Monoclinic Fe7Ni from first principles

The starting structure is that of Fe (Im-3m), with 1/8 of the Fe replaced by Ni in one ordered arrangement.

Method
VASP relaxed the cell in LDA, with PBE PAW potentials (Fe, Ni), a 450 eV cutoff, Gaussian smearing of 0.1 eV. That geometry also served for all-electron WC (FLEUR). A copy was also relaxed with the machine-learned potential PET-OMat-S.

Computing times, on virtual CPUs of a shared server
Method | k-points | One run
LDA (VASP) | 6×6×15 | not given
WC (FLEUR) | 6×6×15 | 10 min on 8 CPUs
PET-OMat-S | n/a | under 1 s on 1 CPU
One run is the wall time to compute the 8-atom cell from scratch, at fixed geometry with those k-points, plus any analysis of its bands, orbitals and charges, which differs between methods.

The density of states is a broadened average over interpolated bands, and can be 20% or more from the value at the Fermi level itself. Bulk Fe7Ni was computed with parallel spins. At its relaxed geometry under LDA, one antiparallel start ends about 245 meV per magnetic atom higher, and no other order was tried.

Structure
The crystal is monoclinic (C2/m). Its primitive cell in extended XYZ format, in Å:
8
Lattice="0.9261 -5.9246 0.0011 5.9966 0.0004 0.0011 -0.3082 0.2637 2.3403" pbc="T T T"
Fe 1.574 -1.347 1.202
Fe 3.461 -2.962 0.001
Fe 3.775 -0.677 0.608
Fe 5.041 -4.314 1.14
Fe 5.363 -2.036 1.734
Fe 1.252 -3.625 0.608
Fe 2.84 -4.984 1.734
Ni 0 0 0

Properties
Property | LDA | PET-OMat-S | WC
Formation energy (eV/atom) | 0.029 | 0.004 | n/a
Spin moment per atom (μB) | 1.81 | n/a | 1.90
Volume per atom (Å³) | 10.39 | 11.50 | n/a
Bulk modulus (GPa) | n/a | 140 | n/a
Density of states at E_F (states/eV per atom) | 1.21 | n/a | 1.08

It has no band gap in LDA, and the states at the Fermi level are mainly Fe d. The force field EAM disagrees on the bulk modulus, giving 186 GPa. LDA in the program GPAW has no result, as it didn't converge within the allowed steps.

Stability
At 0 K, PET-OMat-S finds no imaginary vibration in a supercell of 32 atoms. In LDA it is unstable against its elements.